Relaxed structures: CdMg2STe2

In CdMg2STe2, every S atom was replaced by O or Se. Each began in the structure of CdMg2STe2, and the atoms and the lattice relaxed within its symmetry.

CdMg2STe2 (C222), relaxed in vdW-DF (SIESTA):
{"group": "C222", "cell": {"a": 4.538, "b": 7.391, "c": 10.424}, "sites": [["Cd", "2b", 0, 0.5, 0], ["Mg", "4k", 0.25, 0.25, 0.6437], ["S", "2c", 0, 0.5, 0.5], ["Te", "4k", 0.25, 0.25, 0.1868]]}

CdMg2OTe2 (C222), unstable to distortion according to a learned potential, relaxed in PBEsol (our DFT code):
{"group": "C222", "cell": {"a": 4.784, "b": 6.12, "c": 9.185}, "sites": [["Cd", "2b", 0, 0.5, 0], ["Mg", "4k", 0.25, 0.25, 0.6086], ["O", "2c", 0, 0.5, 0.5], ["Te", "4k", 0.25, 0.25, 0.216]]}

CdMg2OTe2 (C222), unstable to distortion according to a learned potential, relaxed in HSE06 (our DFT code):
{"group": "C222", "cell": {"a": 4.727, "b": 6.219, "c": 9.287}, "sites": [["Cd", "2b", 0, 0.5, 0], ["Mg", "4k", 0.25, 0.25, 0.6091], ["O", "2c", 0, 0.5, 0.5], ["Te", "4k", 0.25, 0.25, 0.2152]]}

CdMg2SeTe2 (C222), relaxed in PBEsol (our DFT code):
{"group": "C222", "cell": {"a": 4.444, "b": 7.328, "c": 10.172}, "sites": [["Cd", "2b", 0, 0.5, 0], ["Mg", "4k", 0.25, 0.25, 0.6533], ["Se", "2c", 0, 0.5, 0.5], ["Te", "4k", 0.25, 0.25, 0.1782]]}

CdMg2SeTe2 (C222), relaxed in HSE06 (our DFT code):
{"group": "C222", "cell": {"a": 4.45, "b": 7.408, "c": 10.245}, "sites": [["Cd", "2b", 0, 0.5, 0], ["Mg", "4k", 0.25, 0.25, 0.6524], ["Se", "2c", 0, 0.5, 0.5], ["Te", "4k", 0.25, 0.25, 0.1792]]}

CdMg2SeTe2 (C222), relaxed in vdW-DF (SIESTA):
{"group": "C222", "cell": {"a": 4.542, "b": 7.639, "c": 10.566}, "sites": [["Cd", "2b", 0, 0.5, 0], ["Mg", "4k", 0.25, 0.25, 0.6514], ["Se", "2c", 0, 0.5, 0.5], ["Te", "4k", 0.25, 0.25, 0.1812]]}

CdMg2SeTe2 (C222), held on the lattice of CdMg2STe2, relaxed in r2SCAN (our DFT code):
{"group": "C222", "cell": {"a": 4.437, "b": 7.209, "c": 10.154}, "sites": [["Cd", "2b", 0, 0.5, 0], ["Mg", "4k", 0.25, 0.25, 0.653], ["Se", "2c", 0, 0.5, 0.5], ["Te", "4k", 0.25, 0.25, 0.1807]]}

CdMg2SeTe2 (C222), held on the lattice of CdMg2STe2, relaxed in PBEsol (our DFT code):
{"group": "C222", "cell": {"a": 4.448, "b": 7.098, "c": 10.042}, "sites": [["Cd", "2b", 0, 0.5, 0], ["Mg", "4k", 0.25, 0.25, 0.6543], ["Se", "2c", 0, 0.5, 0.5], ["Te", "4k", 0.25, 0.25, 0.1804]]}

CdMg2SeTe2 (C222), held on the lattice of CdMg2STe2, relaxed in HSE06 (our DFT code):
{"group": "C222", "cell": {"a": 4.447, "b": 7.177, "c": 10.12}, "sites": [["Cd", "2b", 0, 0.5, 0], ["Mg", "4k", 0.25, 0.25, 0.6532], ["Se", "2c", 0, 0.5, 0.5], ["Te", "4k", 0.25, 0.25, 0.1812]]}
